Relaxed structures: Si11C

In Si11C, one C atom in 4 was replaced by B or Ge. All runs used one cell of 48 atoms, in which the atoms and the lattice relaxed.

Si11C (P3m1), relaxed in r2SCAN+SOC:
{"group": "P3m1", "cell": {"a": 3.718, "c": 18.56}, "sites": [["C", "1a", 0, 0, 0.3575], ["Si", "1a", 0, 0, 0.0272], ["Si", "1a", 0, 0, 0.1545], ["Si", "1a", 0, 0, 0.4616], ["Si", "1a", 0, 0, 0.6818], ["Si", "1a", 0, 0, 0.8089], ["Si", "1c", "2/3", "1/3", 0.1999], ["Si", "1c", "2/3", "1/3", 0.3271], ["Si", "1c", "2/3", "1/3", 0.5093], ["Si", "1c", "2/3", "1/3", 0.6361], ["Si", "1c", "2/3", "1/3", 0.8545], ["Si", "1c", "2/3", "1/3", 0.9817]]}

B substituting for C in Si11C (P3m1), 1 in 4, relaxed in r2SCAN:
{"group": "P3m1", "cell": {"a": 7.428, "c": 18.65}, "sites": [["B", "1a", 0, 0, 0.6438], ["C", "3d", 0.504, 0.008, 0.6432], ["Si", "1a", 0, 0, 0.1919], ["Si", "1a", 0, 0, 0.3184], ["Si", "1a", 0, 0, 0.5356], ["Si", "1a", 0, 0, 0.844], ["Si", "1a", 0, 0, 0.9709], ["Si", "1b", "1/3", "2/3", 0.0192], ["Si", "1b", "1/3", "2/3", 0.1451], ["Si", "1b", "1/3", "2/3", 0.3648], ["Si", "1b", "1/3", "2/3", 0.4917], ["Si", "1b", "1/3", "2/3", 0.6737], ["Si", "1b", "1/3", "2/3", 0.8009], ["Si", "3d", 0.0003, 0.5001, 0.9732], ["Si", "3d", 0.0003, 0.5002, 0.1909], ["Si", "3d", 0.0011, 0.5006, 0.3172], ["Si", "3d", 0.332, 0.166, 0.0187], ["Si", "3d", 0.3326, 0.1663, 0.1452], ["Si", "3d", 0.3343, 0.1671, 0.4887], ["Si", "3d", 0.3355, 0.1678, 0.3631], ["Si", "3d", 0.3371, 0.1685, 0.7998], ["Si", "3d", 0.3383, 0.1691, 0.6729], ["Si", "3d", 0.5003, 0.0006, 0.8471], ["Si", "3d", 0.5009, 0.0019, 0.54]]}

B substituting for C in Si11C (P3m1), 1 in 4, relaxed in PBEsol:
{"group": "P3m1", "cell": {"a": 7.401, "c": 18.627}, "sites": [["B", "1a", 0, 0, 0.6445], ["C", "3d", 0.5043, 0.0086, 0.6439], ["Si", "1a", 0, 0, 0.1924], ["Si", "1a", 0, 0, 0.3188], ["Si", "1a", 0, 0, 0.5364], ["Si", "1a", 0, 0, 0.8432], ["Si", "1a", 0, 0, 0.97], ["Si", "1b", "1/3", "2/3", 0.0192], ["Si", "1b", "1/3", "2/3", 0.1449], ["Si", "1b", "1/3", "2/3", 0.3656], ["Si", "1b", "1/3", "2/3", 0.4923], ["Si", "1b", "1/3", "2/3", 0.6727], ["Si", "1b", "1/3", "2/3", 0.8001], ["Si", "3d", 0.0002, 0.5001, 0.9728], ["Si", "3d", 0.0003, 0.5001, 0.191], ["Si", "3d", 0.0015, 0.5008, 0.3172], ["Si", "3d", 0.3316, 0.1658, 0.0187], ["Si", "3d", 0.3322, 0.1661, 0.145], ["Si", "3d", 0.3343, 0.1671, 0.489], ["Si", "3d", 0.3359, 0.168, 0.3635], ["Si", "3d", 0.3376, 0.1688, 0.799], ["Si", "3d", 0.3394, 0.1697, 0.6721], ["Si", "3d", 0.5002, 0.0004, 0.847], ["Si", "3d", 0.5011, 0.0023, 0.5407]]}

B substituting for C in Si11C (P3m1), 1 in 4, relaxed in r2SCAN+SOC:
{"group": "P3m1", "cell": {"a": 7.427, "c": 18.65}, "sites": [["B", "1a", 0, 0, 0.6438], ["C", "3d", 0.504, 0.0079, 0.6432], ["Si", "1a", 0, 0, 0.1919], ["Si", "1a", 0, 0, 0.3184], ["Si", "1a", 0, 0, 0.5357], ["Si", "1a", 0, 0, 0.844], ["Si", "1a", 0, 0, 0.971], ["Si", "1b", "1/3", "2/3", 0.0192], ["Si", "1b", "1/3", "2/3", 0.1451], ["Si", "1b", "1/3", "2/3", 0.3648], ["Si", "1b", "1/3", "2/3", 0.4916], ["Si", "1b", "1/3", "2/3", 0.6737], ["Si", "1b", "1/3", "2/3", 0.801], ["Si", "3d", 0.0003, 0.5001, 0.9732], ["Si", "3d", 0.0003, 0.5001, 0.1909], ["Si", "3d", 0.0011, 0.5006, 0.3172], ["Si", "3d", 0.332, 0.166, 0.0187], ["Si", "3d", 0.3325, 0.1663, 0.1452], ["Si", "3d", 0.3343, 0.1672, 0.4887], ["Si", "3d", 0.3355, 0.1678, 0.3631], ["Si", "3d", 0.3371, 0.1685, 0.7998], ["Si", "3d", 0.3383, 0.1691, 0.6729], ["Si", "3d", 0.5003, 0.0006, 0.8471], ["Si", "3d", 0.5009, 0.0018, 0.5401]]}

Ge substituting for C in Si11C (P3m1), 1 in 4, relaxed in r2SCAN:
{"group": "P3m1", "cell": {"a": 7.513, "c": 18.628}, "sites": [["C", "3d", 0.5184, 0.0369, 0.6432], ["Ge", "1a", 0, 0, 0.6454], ["Si", "1a", 0, 0, 0.1916], ["Si", "1a", 0, 0, 0.3186], ["Si", "1a", 0, 0, 0.5197], ["Si", "1a", 0, 0, 0.8415], ["Si", "1a", 0, 0, 0.9703], ["Si", "1b", "1/3", "2/3", 0.0192], ["Si", "1b", "1/3", "2/3", 0.145], ["Si", "1b", "1/3", "2/3", 0.3676], ["Si", "1b", "1/3", "2/3", 0.4977], ["Si", "1b", "1/3", "2/3", 0.6737], ["Si", "1b", "1/3", "2/3", 0.8024], ["Si", "3d", 0.0003, 0.5001, 0.975], ["Si", "3d", 0.0009, 0.5004, 0.8488], ["Si", "3d", 0.0013, 0.5006, 0.19], ["Si", "3d", 0.0042, 0.5021, 0.3167], ["Si", "3d", 0.3309, 0.1654, 0.0185], ["Si", "3d", 0.332, 0.166, 0.1457], ["Si", "3d", 0.338, 0.169, 0.3605], ["Si", "3d", 0.3413, 0.1706, 0.4861], ["Si", "3d", 0.3417, 0.1709, 0.802], ["Si", "3d", 0.3788, 0.1894, 0.6756], ["Si", "3d", 0.5036, 0.0072, 0.5403]]}

Ge substituting for C in Si11C (P3m1), 1 in 4, relaxed in PBEsol:
{"group": "P3m1", "cell": {"a": 7.49, "c": 18.587}, "sites": [["C", "3d", 0.517, 0.0339, 0.6438], ["Ge", "1a", 0, 0, 0.6462], ["Si", "1a", 0, 0, 0.1924], ["Si", "1a", 0, 0, 0.3194], ["Si", "1a", 0, 0, 0.5196], ["Si", "1a", 0, 0, 0.8405], ["Si", "1a", 0, 0, 0.9692], ["Si", "1b", "1/3", "2/3", 0.0191], ["Si", "1b", "1/3", "2/3", 0.1448], ["Si", "1b", "1/3", "2/3", 0.3683], ["Si", "1b", "1/3", "2/3", 0.4982], ["Si", "1b", "1/3", "2/3", 0.6722], ["Si", "1b", "1/3", "2/3", 0.8012], ["Si", "3d", 0.0002, 0.5001, 0.9749], ["Si", "3d", 0.0013, 0.5006, 0.19], ["Si", "3d", 0.0016, 0.5008, 0.8487], ["Si", "3d", 0.0051, 0.5025, 0.3166], ["Si", "3d", 0.33, 0.165, 0.0185], ["Si", "3d", 0.3314, 0.1657, 0.1456], ["Si", "3d", 0.3389, 0.1694, 0.3607], ["Si", "3d", 0.3421, 0.171, 0.4864], ["Si", "3d", 0.3424, 0.1712, 0.8016], ["Si", "3d", 0.3798, 0.1899, 0.6753], ["Si", "3d", 0.5035, 0.007, 0.5408]]}

Ge substituting for C in Si11C (P3m1), 1 in 4, relaxed in r2SCAN+SOC:
{"group": "P3m1", "cell": {"a": 7.512, "c": 18.629}, "sites": [["C", "3d", 0.5184, 0.0367, 0.6432], ["Ge", "1a", 0, 0, 0.6453], ["Si", "1a", 0, 0, 0.1916], ["Si", "1a", 0, 0, 0.3186], ["Si", "1a", 0, 0, 0.5196], ["Si", "1a", 0, 0, 0.8415], ["Si", "1a", 0, 0, 0.9703], ["Si", "1b", "1/3", "2/3", 0.0192], ["Si", "1b", "1/3", "2/3", 0.145], ["Si", "1b", "1/3", "2/3", 0.3676], ["Si", "1b", "1/3", "2/3", 0.4976], ["Si", "1b", "1/3", "2/3", 0.6737], ["Si", "1b", "1/3", "2/3", 0.8024], ["Si", "3d", 0.0003, 0.5001, 0.9751], ["Si", "3d", 0.0008, 0.5004, 0.8488], ["Si", "3d", 0.0013, 0.5006, 0.19], ["Si", "3d", 0.0042, 0.5021, 0.3167], ["Si", "3d", 0.3309, 0.1654, 0.0185], ["Si", "3d", 0.332, 0.166, 0.1457], ["Si", "3d", 0.338, 0.169, 0.3605], ["Si", "3d", 0.3413, 0.1706, 0.4861], ["Si", "3d", 0.3417, 0.1708, 0.802], ["Si", "3d", 0.3787, 0.1893, 0.6756], ["Si", "3d", 0.5036, 0.0072, 0.5403]]}
